Relaxed structures: Zn2PI

In Zn2PI, one P atom in 7 was replaced by Si, S or Ge. All runs used one cell of 28 atoms, in which the atoms and the lattice relaxed.

Si substituting for P in Zn2PI (R3m), 1 in 7, spin-polarized, relaxed in PBEsol (GPAW):
{"group": "R3", "cell": {"a": 10.661, "c": 21.573}, "sites": [["I", "3a", 0, 0, 0.2325], ["I", "9b", 0.0483, 0.2388, 0.9004], ["I", "9b", 0.1415, 0.7141, 0.2322], ["P", "9b", 0.0464, 0.2371, 0.3951], ["P", "9b", 0.1431, 0.713, 0.7275], ["Si", "3a", 0, 0, 0.7152], ["Zn", "3a", 0, 0, 0.3902], ["Zn", "3a", 0, 0, 0.8229], ["Zn", "9b", 0.0462, 0.2377, 0.0551], ["Zn", "9b", 0.0484, 0.2416, 0.4997], ["Zn", "9b", 0.1404, 0.7151, 0.3877], ["Zn", "9b", 0.143, 0.7165, 0.8322]]}

S substituting for P in Zn2PI (R3m), 1 in 7, relaxed in PBEsol (GPAW):
{"group": "R3", "cell": {"a": 10.651, "c": 21.328}, "sites": [["I", "3a", 0, 0, 0.091], ["I", "9b", 0.0483, 0.2404, 0.7569], ["I", "9b", 0.1433, 0.7143, 0.0917], ["P", "9b", 0.0463, 0.2379, 0.2495], ["P", "9b", 0.1462, 0.7179, 0.5829], ["S", "3a", 0, 0, 0.5873], ["Zn", "3a", 0, 0, 0.2433], ["Zn", "3a", 0, 0, 0.6936], ["Zn", "9b", 0.0476, 0.2363, 0.3554], ["Zn", "9b", 0.0513, 0.2392, 0.9102], ["Zn", "9b", 0.137, 0.7156, 0.2429], ["Zn", "9b", 0.1428, 0.7121, 0.6888]]}

Ge substituting for P in Zn2PI (R3m), 1 in 7, spin-polarized, relaxed in PBEsol (GPAW):
{"group": "R3", "cell": {"a": 10.68, "c": 21.598}, "sites": [["Ge", "3a", 0, 0, 0.7109], ["I", "3a", 0, 0, 0.2326], ["I", "9b", 0.0483, 0.2387, 0.9002], ["I", "9b", 0.141, 0.7139, 0.232], ["P", "9b", 0.0453, 0.2363, 0.3955], ["P", "9b", 0.1437, 0.7127, 0.7278], ["Zn", "3a", 0, 0, 0.3907], ["Zn", "3a", 0, 0, 0.8211], ["Zn", "9b", 0.0461, 0.2375, 0.0553], ["Zn", "9b", 0.0481, 0.2417, 0.5001], ["Zn", "9b", 0.1375, 0.716, 0.3883], ["Zn", "9b", 0.1435, 0.7168, 0.8324]]}
